Relaxed structures: AlB3N3As

Hydrostatic pressure was applied to AlB3N3As. The atoms and the lattice relaxed at each pressure.

AlB3N3As (P3m1), unstable to distortion according to a learned potential, relaxed in r2SCAN+D3(BJ) (VASP):
{"group": "P3m1", "cell": {"a": 2.666, "c": 14.314}, "sites": [["Al", "1a", 0, 0, 0.3533], ["As", "1c", "2/3", "1/3", 0.0925], ["B", "1a", 0, 0, 0.2001], ["B", "1a", 0, 0, 0.6191], ["B", "1a", 0, 0, 0.8494], ["N", "1b", "1/3", "2/3", 0.4138], ["N", "1b", "1/3", "2/3", 0.8507], ["N", "1c", "2/3", "1/3", 0.6212]]}

AlB3N3As (P3m1), unstable to distortion according to a learned potential, relaxed in PBE+D3(BJ) (VASP):
{"group": "P3m1", "cell": {"a": 2.664, "c": 14.288}, "sites": [["Al", "1a", 0, 0, 0.3502], ["As", "1c", "2/3", "1/3", 0.09], ["B", "1a", 0, 0, 0.198], ["B", "1a", 0, 0, 0.6208], ["B", "1a", 0, 0, 0.8514], ["N", "1b", "1/3", "2/3", 0.4142], ["N", "1b", "1/3", "2/3", 0.8527], ["N", "1c", "2/3", "1/3", 0.6227]]}

AlB3N3As (P3m1), at 1 GPa, relaxed in r2SCAN+D3(BJ) (VASP):
{"group": "P3m1", "cell": {"a": 2.661, "c": 14.07}, "sites": [["Al", "1a", 0, 0, 0.3543], ["As", "1c", "2/3", "1/3", 0.0896], ["B", "1a", 0, 0, 0.1989], ["B", "1a", 0, 0, 0.6203], ["B", "1a", 0, 0, 0.8484], ["N", "1b", "1/3", "2/3", 0.4161], ["N", "1b", "1/3", "2/3", 0.8499], ["N", "1c", "2/3", "1/3", 0.6226]]}

AlB3N3As (P3m1), at 1 GPa, relaxed in PBE+D3(BJ) (VASP):
{"group": "P3m1", "cell": {"a": 2.659, "c": 14.023}, "sites": [["Al", "1a", 0, 0, 0.3517], ["As", "1c", "2/3", "1/3", 0.087], ["B", "1a", 0, 0, 0.197], ["B", "1a", 0, 0, 0.622], ["B", "1a", 0, 0, 0.8497], ["N", "1b", "1/3", "2/3", 0.4171], ["N", "1b", "1/3", "2/3", 0.8513], ["N", "1c", "2/3", "1/3", 0.6242]]}

AlB3N3As (P3m1), at 2 GPa, relaxed in r2SCAN+D3(BJ) (VASP):
{"group": "P3m1", "cell": {"a": 2.657, "c": 13.878}, "sites": [["Al", "1a", 0, 0, 0.3552], ["As", "1c", "2/3", "1/3", 0.0873], ["B", "1a", 0, 0, 0.198], ["B", "1a", 0, 0, 0.6211], ["B", "1a", 0, 0, 0.8475], ["N", "1b", "1/3", "2/3", 0.4181], ["N", "1b", "1/3", "2/3", 0.8492], ["N", "1c", "2/3", "1/3", 0.6236]]}

AlB3N3As (P3m1), at 2 GPa, relaxed in PBE+D3(BJ) (VASP):
{"group": "P3m1", "cell": {"a": 2.655, "c": 13.816}, "sites": [["Al", "1a", 0, 0, 0.3528], ["As", "1c", "2/3", "1/3", 0.0847], ["B", "1a", 0, 0, 0.1962], ["B", "1a", 0, 0, 0.6231], ["B", "1a", 0, 0, 0.8485], ["N", "1b", "1/3", "2/3", 0.4193], ["N", "1b", "1/3", "2/3", 0.8502], ["N", "1c", "2/3", "1/3", 0.6254]]}

AlB3N3As (P3m1), at 4 GPa, relaxed in r2SCAN+D3(BJ) (VASP):
{"group": "P3m1", "cell": {"a": 2.648, "c": 13.579}, "sites": [["Al", "1a", 0, 0, 0.3564], ["As", "1c", "2/3", "1/3", 0.0837], ["B", "1a", 0, 0, 0.1966], ["B", "1a", 0, 0, 0.6225], ["B", "1a", 0, 0, 0.8463], ["N", "1b", "1/3", "2/3", 0.4211], ["N", "1b", "1/3", "2/3", 0.8482], ["N", "1c", "2/3", "1/3", 0.6252]]}

AlB3N3As (P3m1), at 4 GPa, relaxed in PBE+D3(BJ) (VASP):
{"group": "P3m1", "cell": {"a": 2.646, "c": 13.503}, "sites": [["Al", "1a", 0, 0, 0.3543], ["As", "1c", "2/3", "1/3", 0.081], ["B", "1a", 0, 0, 0.1949], ["B", "1a", 0, 0, 0.6243], ["B", "1a", 0, 0, 0.8468], ["N", "1b", "1/3", "2/3", 0.4228], ["N", "1b", "1/3", "2/3", 0.8488], ["N", "1c", "2/3", "1/3", 0.6269]]}
